Relaxed structures: GaAlN2

One point defect at a time was put into GaAlN2: N vacancy (site 4 of 6); Ga vacancy (site 1 of 3); Al interstitial. The perfect cell has 36 atoms. Its lattice was held, and the atoms relaxed.

GaAlN2 (Cm), relaxed in r2SCAN:
{"group": "Cm", "cell": {"a": 11.542, "b": 3.144, "c": 7.453, "beta": 104.93}, "sites": [["Al", "2a", 0.1112, 0, 0.2208], ["Al", "2a", 0.2218, 0.5, 0.948], ["Al", "2a", 0.3888, 0, 0.2757], ["Ga", "2a", 0.0566, 0, 0.6095], ["Ga", "2a", 0.2788, 0.5, 0.5537], ["Ga", "2a", 0.4443, 0, 0.891], ["N", "2a", 0.0173, 0.5, 0.1577], ["N", "2a", 0.0735, 0.5, 0.7668], ["N", "2a", 0.1813, 0, 0.4777], ["N", "2a", 0.2373, 0, 0.0964], ["N", "2a", 0.3448, 0.5, 0.8213], ["N", "2a", 0.4043, 0.5, 0.4215]]}

A neutral N vacancy (site 4 of 6) in GaAlN2 (Cm), 36-atom cell, spin-polarized, relaxed in r2SCAN:
35
Lattice="-1.8912 0 7.2088 5.7711 -4.7163 -0.0235 5.7711 4.7163 -0.0235" pbc="T T T"
N 2.556 0.035 0.686
N 8.327 1.537 0.663
N 5.633 -3.181 1.112
N 5.633 0.037 1.112
N 5.779 3.144 1.126
Al 6.546 -1.572 1.494
Al 0.889 0.016 1.6
Al 6.66 1.556 1.576
Al 4.069 3.144 1.942
Al 3.949 -3.171 1.976
Al 3.949 0.027 1.976
N 3.86 -1.572 3.004
N 9.646 -0.02 3.003
N 3.875 1.593 3.026
N 6.955 -1.572 3.345
N 1.201 0.008 3.447
N 6.972 1.564 3.424
Ga 7.942 -0.022 3.946
Ga 2.171 -1.572 3.985
Ga 2.171 1.594 3.97
Ga 5.267 -1.572 4.347
Ga -0.489 -0.005 4.403
Ga 5.282 1.577 4.379
N 5.169 -3.138 5.494
N 5.169 -0.006 5.494
N 5.169 3.144 5.513
N 2.418 -1.572 5.915
N 8.184 -0.019 5.876
N 2.413 1.591 5.9
Ga 3.436 -3.151 6.398
Ga 3.436 0.006 6.398
Ga 3.441 3.144 6.435
Al 0.757 -1.572 6.836
Al 6.529 -0.055 6.825
Al 0.757 1.627 6.849

A neutral N vacancy (site 4 of 6) in GaAlN2 (Cm), 36-atom cell, spin-polarized, relaxed in PBEsol:
35
Lattice="-1.8931 0 7.2137 5.7766 -4.7216 -0.0236 5.7766 4.7216 -0.0236" pbc="T T T"
N 2.555 0.009 0.688
N 8.331 1.565 0.664
N 5.663 -3.166 1.106
N 5.663 0.019 1.106
N 5.725 3.148 1.113
Al 6.594 -1.574 1.528
Al 0.878 0.005 1.595
Al 6.654 1.569 1.571
Al 3.96 -3.165 1.972
Al 3.96 0.017 1.972
Al 4.014 3.148 1.951
N 3.876 -1.574 3.014
N 9.65 -0.011 3.004
N 3.873 1.585 3.028
N 6.973 -1.574 3.375
N 1.197 0.003 3.447
N 6.974 1.571 3.423
Ga 2.179 -1.574 3.981
Ga 7.95 -0.009 3.955
Ga 2.173 1.583 3.978
Ga 5.279 -1.574 4.365
Ga -0.494 -0.003 4.402
Ga 5.283 1.577 4.378
N 5.173 -3.143 5.505
N 5.173 -0.005 5.505
N 5.172 3.148 5.507
N 2.425 -1.574 5.91
N 8.197 -0.014 5.886
N 2.421 1.588 5.909
Ga 3.441 -3.151 6.4
Ga 3.441 0.003 6.4
Ga 3.45 3.148 6.417
Al 0.76 -1.574 6.83
Al 6.539 -0.026 6.827
Al 0.762 1.6 6.851

A neutral Ga vacancy (site 1 of 3) in GaAlN2 (Cm), 36-atom cell, spin-polarized, relaxed in r2SCAN:
35
Lattice="-1.8912 0 7.2088 5.7711 -4.7163 -0.0235 5.7711 4.7163 -0.0235" pbc="T T T"
N 8.317 -1.58 0.654
N 2.545 0 0.687
N 8.317 1.58 0.654
N 5.669 -3.131 1.107
N 5.664 0 1.103
N 5.669 3.131 1.107
Al 6.641 -1.553 1.544
Al 6.641 1.553 1.544
Al 0.847 0 1.594
Al 3.948 -3.117 1.962
Al 3.961 0 1.969
Al 3.948 3.117 1.962
N 9.785 0 2.903
N 3.874 -1.56 3.025
N 3.874 1.56 3.025
N 6.904 -1.683 3.373
N 1.19 0 3.446
N 6.904 1.683 3.373
Ga 2.192 -1.578 3.991
Ga 2.192 1.578 3.991
Ga 5.29 -1.553 4.371
Ga -0.515 0 4.409
Ga 5.29 1.553 4.371
N 5.17 -3.136 5.499
N 5.167 0 5.505
N 5.17 3.136 5.499
N 2.422 -1.565 5.909
N 2.422 1.565 5.909
N 8.231 0 6.069
Ga 3.452 -3.121 6.383
Ga 3.436 0 6.401
Ga 3.452 3.121 6.383
Al 0.759 -1.568 6.823
Al 6.516 0 6.811
Al 0.759 1.568 6.823

A neutral Ga vacancy (site 1 of 3) in GaAlN2 (Cm), 36-atom cell, spin-polarized, relaxed in PBEsol:
35
Lattice="-1.8931 0 7.2137 5.7766 -4.7216 -0.0236 5.7766 4.7216 -0.0236" pbc="T T T"
N 8.324 -1.582 0.655
N 2.544 0 0.69
N 8.324 1.582 0.655
N 5.675 -3.132 1.104
N 5.667 0 1.102
N 5.675 3.132 1.104
Al 6.648 -1.553 1.546
Al 6.648 1.553 1.546
Al 0.842 0 1.597
Al 3.951 -3.123 1.965
Al 3.962 0 1.971
Al 3.951 3.123 1.965
N 9.807 0 2.902
N 3.877 -1.562 3.031
N 3.877 1.562 3.031
N 6.909 -1.689 3.376
N 6.909 1.689 3.376
N 1.195 0 3.453
Ga 2.194 -1.583 3.996
Ga 2.194 1.583 3.996
Ga 5.298 -1.557 4.373
Ga -0.518 0 4.412
Ga 5.298 1.557 4.373
N 5.172 -3.14 5.501
N 5.171 0 5.506
N 5.172 3.14 5.501
N 2.426 -1.566 5.914
N 2.426 1.566 5.914
N 8.241 0 6.069
Ga 3.45 -3.131 6.382
Ga 3.441 0 6.404
Ga 3.45 3.131 6.382
Al 0.759 -1.569 6.829
Al 6.531 0 6.813
Al 0.759 1.569 6.829

A neutral Al interstitial in GaAlN2 (Cm), 36-atom cell, spin-polarized, relaxed in r2SCAN:
37
Lattice="-1.8912 0 7.2088 5.7711 -4.7163 -0.0235 5.7711 4.7163 -0.0235" pbc="T T T"
N 2.517 0.005 0.699
N 8.297 1.595 0.731
N 8.312 -1.587 0.766
N 5.782 -3.051 0.922
N 5.734 3.059 1.024
N 5.669 0.002 1.093
Al 6.626 -1.56 1.599
Al 0.724 0.007 1.64
Al 6.609 1.554 1.604
Al 4.135 -3.029 1.738
Al 4.063 3.135 1.897
Al 3.913 0.038 1.953
N 10.387 0.058 2.581
N 3.845 -1.571 2.908
N 3.807 1.627 2.989
N 1.392 -0.052 3.432
N 6.745 -1.665 3.46
N 6.733 1.547 3.466
Ga 9.019 0.432 3.743
Ga 2.189 -1.722 3.962
Ga 2.15 1.619 3.974
Ga 5.061 -1.762 4.342
Ga -0.183 -0.037 4.436
Ga 5.08 1.669 4.384
Al 7.021 -0.106 4.451
N 5.213 -3.219 5.533
N 5.221 -0.042 5.452
N 5.122 3.182 5.519
N 2.372 -1.577 5.912
N 2.413 1.565 5.904
N 7.999 -0.051 6.123
Ga 3.391 -3.203 6.279
Ga 3.394 -0.023 6.401
Ga 3.382 3.16 6.396
Al 0.703 -1.558 6.871
Al 0.742 1.574 6.895
Al 6.412 -0.011 7.009

A neutral Al interstitial in GaAlN2 (Cm), 36-atom cell, spin-polarized, relaxed in PBEsol:
37
Lattice="-1.8931 0 7.2137 5.7766 -4.7216 -0.0236 5.7766 4.7216 -0.0236" pbc="T T T"
N 2.516 0.005 0.702
N 8.304 1.598 0.734
N 8.321 -1.591 0.768
N 5.796 -3.055 0.915
N 5.743 3.063 1.019
N 5.675 0.001 1.092
Al 6.634 -1.559 1.602
Al 0.729 0.007 1.64
Al 6.615 1.556 1.608
Al 4.142 -3.033 1.734
Al 4.069 3.141 1.9
Al 3.917 0.038 1.954
N 10.414 0.059 2.583
N 3.846 -1.576 2.91
N 3.81 1.63 2.992
N 1.402 -0.053 3.434
N 6.754 -1.668 3.466
N 6.739 1.55 3.474
Ga 9.029 0.441 3.748
Ga 2.192 -1.724 3.968
Ga 2.154 1.622 3.978
Ga 5.062 -1.77 4.345
Ga -0.178 -0.042 4.438
Ga 5.078 1.671 4.39
Al 7.017 -0.104 4.456
N 5.213 -3.23 5.534
N 5.219 -0.045 5.454
N 5.122 3.187 5.523
N 2.372 -1.579 5.917
N 2.415 1.567 5.907
N 8.006 -0.048 6.121
Ga 3.392 -3.205 6.281
Ga 3.395 -0.023 6.404
Ga 3.383 3.165 6.395
Al 0.7 -1.56 6.878
Al 0.741 1.576 6.9
Al 6.411 -0.011 7.017
